Relaxed structures: Y2RuNi

Films of Y2RuNi with (110) faces were cut to different thicknesses. Each has the bulk's composition, and bare surfaces. The in-plane lattice was held at the bulk's, and all atoms relaxed.

Y2RuNi (Fm-3m), relaxed in r2SCAN:
{"group": "Fm-3m", "cell": {"a": 6.767}, "sites": [["Ni", "4a", 0, 0, 0], ["Ru", "4b", 0, 0, 0.5], ["Y", "8c", 0.25, 0.25, 0.25]]}

Y2RuNi (Fm-3m), relaxed in PBEsol:
{"group": "Fm-3m", "cell": {"a": 6.696}, "sites": [["Ni", "4a", 0, 0, 0], ["Ru", "4b", 0, 0, 0.5], ["Y", "8c", 0.25, 0.25, 0.25]]}

Y2RuNi (Fm-3m), relaxed in r2SCAN+rVV10:
{"group": "Fm-3m", "cell": {"a": 6.739}, "sites": [["Ni", "4a", 0, 0, 0], ["Ru", "4b", 0, 0, 0.5], ["Y", "8c", 0.25, 0.25, 0.25]]}

The (110) surface of Y2RuNi (Fm-3m), 4.7 Å film, relaxed in r2SCAN:
8
Lattice="4.7847 0 0 0 6.7666 0 0 0 15.3674" pbc="T T F"
Y 0 1.691 6.363
Y 0 5.076 6.363
Ru 2.392 0 6.944
Ni 2.392 3.383 6.925
Ni 0 0 8.443
Ru 0 3.383 8.424
Y 2.392 1.693 9.005
Y 2.392 5.074 9.005

The (110) surface of Y2RuNi (Fm-3m), 4.7 Å film, relaxed in PBEsol:
8
Lattice="4.7348 0 0 0 6.696 0 0 0 15.3674" pbc="T T F"
Y 0 1.67 6.359
Y 0 5.026 6.359
Ru 2.367 0 6.977
Ni 2.367 3.348 6.964
Ni 0 0 8.403
Ru 0 3.348 8.39
Y 2.367 1.678 9.008
Y 2.367 5.018 9.008

The (110) surface of Y2RuNi (Fm-3m), 4.7 Å film, relaxed in r2SCAN+rVV10:
8
Lattice="4.7655 0 0 0 6.7394 0 0 0 15.3674" pbc="T T F"
Y 0 1.684 6.357
Y 0 5.056 6.357
Ru 2.383 0 6.943
Ni 2.383 3.37 6.926
Ni 0 0 8.441
Ru 0 3.37 8.424
Y 2.383 1.686 9.01
Y 2.383 5.053 9.01

The (110) surface of Y2RuNi (Fm-3m), 7.1 Å film, relaxed in r2SCAN:
12
Lattice="4.7847 0 0 0 6.7666 0 0 0 17.7348" pbc="T T F"
Y 0 1.672 6.427
Y 0 5.094 6.427
Ru 2.392 0 6.647
Ni 2.392 3.383 6.737
Ni 0 0 8.867
Y 2.392 1.664 8.867
Ru 0 3.383 8.867
Y 2.392 5.103 8.867
Ni 2.392 3.383 10.998
Ru 2.392 0 11.088
Y 0 1.672 11.308
Y 0 5.094 11.308

The (110) surface of Y2RuNi (Fm-3m), 7.1 Å film, relaxed in PBEsol:
12
Lattice="4.7348 0 0 0 6.696 0 0 0 17.7348" pbc="T T F"
Y 0 1.656 6.449
Y 0 5.04 6.449
Ru 2.367 0 6.679
Ni 2.367 3.348 6.76
Ni 0 0 8.867
Y 2.367 1.649 8.867
Ru 0 3.348 8.867
Y 2.367 5.047 8.867
Ni 2.367 3.348 10.975
Ru 2.367 0 11.055
Y 0 1.656 11.285
Y 0 5.04 11.285

The (110) surface of Y2RuNi (Fm-3m), 7.1 Å film, relaxed in r2SCAN+rVV10:
12
Lattice="4.7655 0 0 0 6.7394 0 0 0 17.7348" pbc="T T F"
Y 0 1.667 6.426
Y 0 5.072 6.426
Ru 2.383 0 6.656
Ni 2.383 3.37 6.743
Ni 0 0 8.867
Y 2.383 1.659 8.867
Ru 0 3.37 8.867
Y 2.383 5.081 8.867
Ni 2.383 3.37 10.991
Ru 2.383 0 11.079
Y 0 1.667 11.309
Y 0 5.072 11.309

The (110) surface of Y2RuNi (Fm-3m), 9.5 Å film, relaxed in r2SCAN:
16
Lattice="4.7847 0 0 0 6.7666 0 0 0 20.1022" pbc="T T F"
Y 0 1.686 6.391
Y 0 5.081 6.391
Ru 2.392 0 6.698
Ni 2.392 3.383 6.75
Ni 0 0 8.712
Ru 0 3.383 8.702
Y 2.392 1.675 8.883
Y 2.392 5.092 8.883
Y 0 1.709 11.22
Y 0 5.058 11.22
Ru 2.392 0 11.4
Ni 2.392 3.383 11.39
Ni 0 0 13.353
Ru 0 3.383 13.405
Y 2.392 1.697 13.711
Y 2.392 5.069 13.711

The (110) surface of Y2RuNi (Fm-3m), 9.5 Å film, relaxed in PBEsol:
16
Lattice="4.7348 0 0 0 6.696 0 0 0 20.1022" pbc="T T F"
Y 0 1.666 6.422
Y 0 5.03 6.422
Ru 2.367 0 6.752
Ni 2.367 3.348 6.799
Ni 0 0 8.701
Ru 0 3.348 8.699
Y 2.367 1.658 8.905
Y 2.367 5.038 8.905
Y 0 1.69 11.197
Y 0 5.006 11.197
Ru 2.367 0 11.403
Ni 2.367 3.348 11.402
Ni 0 0 13.304
Ru 0 3.348 13.35
Y 2.367 1.682 13.68
Y 2.367 5.014 13.68

The (110) surface of Y2RuNi (Fm-3m), 9.5 Å film, relaxed in r2SCAN+rVV10:
16
Lattice="4.7655 0 0 0 6.7394 0 0 0 20.1022" pbc="T T F"
Y 0 1.68 6.394
Y 0 5.059 6.394
Ru 2.383 0 6.711
Ni 2.383 3.37 6.761
Ni 0 0 8.719
Ru 0 3.37 8.711
Y 2.383 1.669 8.89
Y 2.383 5.07 8.89
Y 0 1.701 11.213
Y 0 5.039 11.213
Ru 2.383 0 11.392
Ni 2.383 3.37 11.383
Ni 0 0 13.341
Ru 0 3.37 13.391
Y 2.383 1.689 13.709
Y 2.383 5.05 13.709
